Relaxed structures: Lu4CS3

In Lu4CS3, every S atom was replaced by O, Se or Te. Each began in the structure of Lu4CS3, and the atoms and the lattice relaxed within its symmetry.

Lu4CO3 (Cmmm), relaxed in PBEsol (VASP):
{"group": "Cmmm", "cell": {"a": 6.647, "b": 9.402, "c": 3.341}, "sites": [["C", "2c", 0, 0.5, 0.5], ["Lu", "4g", 0.2435, 0.5, 0], ["Lu", "4j", 0, 0.2543, 0.5], ["O", "2d", 0, 0, 0.5], ["O", "4e", 0.25, 0.25, 0]]}

Lu4CSe3 (Cmmm), relaxed in PBEsol (VASP):
{"group": "Cmmm", "cell": {"a": 7.809, "b": 10.873, "c": 3.752}, "sites": [["C", "2c", 0, 0.5, 0.5], ["Lu", "4g", 0.209, 0.5, 0], ["Lu", "4j", 0, 0.278, 0.5], ["Se", "2d", 0, 0, 0.5], ["Se", "4e", 0.25, 0.25, 0]]}

Lu4CTe3 (Cmmm), relaxed in PBEsol (VASP):
{"group": "Cmmm", "cell": {"a": 8.303, "b": 11.604, "c": 3.914}, "sites": [["C", "2c", 0, 0.5, 0.5], ["Lu", "4g", 0.1959, 0.5, 0], ["Lu", "4j", 0, 0.2942, 0.5], ["Te", "2d", 0, 0, 0.5], ["Te", "4e", 0.25, 0.25, 0]]}

Lu4CSe3 (Cmmm), held on the lattice of Lu4CS3, relaxed in r2SCAN (VASP):
{"group": "Cmmm", "cell": {"a": 7.572, "b": 10.596, "c": 3.693}, "sites": [["C", "2c", 0, 0.5, 0.5], ["Lu", "4g", 0.2115, 0.5, 0], ["Lu", "4j", 0, 0.2753, 0.5], ["Se", "2d", 0, 0, 0.5], ["Se", "4e", 0.25, 0.25, 0]]}

Lu4CSe3 (Cmmm), held on the lattice of Lu4CS3, relaxed in PBEsol (VASP):
{"group": "Cmmm", "cell": {"a": 7.489, "b": 10.472, "c": 3.651}, "sites": [["C", "2c", 0, 0.5, 0.5], ["Lu", "4g", 0.2126, 0.5, 0], ["Lu", "4j", 0, 0.2744, 0.5], ["Se", "2d", 0, 0, 0.5], ["Se", "4e", 0.25, 0.25, 0]]}
